Relaxed structures: Cr3W4CN6

The amount of V in Cr3W4CN6 was varied, by putting it in place of one W atom (site 3 of 4) in cells of 42 and 14 atoms. In each cell the atoms and the lattice relaxed.

Cr3W4CN6 (P3m1), relaxed in r2SCAN:
{"group": "P3m1", "cell": {"a": 2.812, "c": 19.142}, "sites": [["C", "1a", 0, 0, 0.4411], ["Cr", "1b", "1/3", "2/3", 0.5082], ["Cr", "1b", "1/3", "2/3", 0.6397], ["Cr", "1b", "1/3", "2/3", 0.9232], ["N", "1a", 0, 0, 0.139], ["N", "1a", 0, 0, 0.2917], ["N", "1a", 0, 0, 0.5751], ["N", "1a", 0, 0, 0.7093], ["N", "1a", 0, 0, 0.8531], ["N", "1a", 0, 0, 0.991], ["W", "1b", "1/3", "2/3", 0.0635], ["W", "1b", "1/3", "2/3", 0.2158], ["W", "1b", "1/3", "2/3", 0.3678], ["W", "1b", "1/3", "2/3", 0.7815]]}

V substituting for W (site 3 of 4) in Cr3W4CN6 (P3m1), 8.33% V, spin-polarized, relaxed in PBEsol (doubtful):
{"group": "P31m", "cell": {"a": 4.836, "c": 19.02}, "sites": [["C", "3c", 0, 0.6714, 0.4398], ["Cr", "1a", 0, 0, 0.5063], ["Cr", "1a", 0, 0, 0.6386], ["Cr", "1a", 0, 0, 0.9242], ["Cr", "2b", "1/3", "2/3", 0.507], ["Cr", "2b", "1/3", "2/3", 0.6389], ["Cr", "2b", "1/3", "2/3", 0.9232], ["N", "3c", 0, 0.6652, 0.8527], ["N", "3c", 0, 0.6658, 0.9921], ["N", "3c", 0, 0.6661, 0.708], ["N", "3c", 0, 0.6663, 0.5732], ["N", "3c", 0, 0.6663, 0.1418], ["N", "3c", 0, 0.6704, 0.2926], ["V", "1a", 0, 0, 0.3672], ["W", "1a", 0, 0, 0.0663], ["W", "1a", 0, 0, 0.2188], ["W", "1a", 0, 0, 0.7808], ["W", "2b", "1/3", "2/3", 0.0647], ["W", "2b", "1/3", "2/3", 0.2169], ["W", "2b", "1/3", "2/3", 0.3673], ["W", "2b", "1/3", "2/3", 0.7808]]}

V substituting for W (site 3 of 4) in Cr3W4CN6 (P3m1), 25% V, relaxed in PBEsol:
14
Lattice="2.7769 0 0 -1.3884 2.4048 0 0 0 18.8596" pbc="T T T"
W 0 1.603 1.262
N 0 0 2.734
W 0 1.603 4.161
N 0 0 5.557
V 0 1.603 6.91
C 0 0 8.245
Cr 0 1.603 9.502
N 0 0 10.768
Cr 0 1.603 12.015
N 0 0 13.321
W 0 1.603 14.719
N 0 0 16.096
Cr 0 1.603 17.431
N 0 0 18.725

V substituting for W (site 3 of 4) in Cr3W4CN6 (P3m1), 25% V, relaxed in r2SCAN:
14
Lattice="2.7931 0 0 -1.3966 2.4189 0 0 0 18.9302" pbc="T T T"
W 0 1.613 1.265
N 0 0 2.741
W 0 1.613 4.174
N 0 0 5.556
V 0 1.613 6.945
C 0 0 8.276
Cr 0 1.613 9.536
N 0 0 10.818
Cr 0 1.613 12.058
N 0 0 13.381
W 0 1.613 14.774
N 0 0 16.152
Cr 0 1.613 17.493
N 0 0 18.806
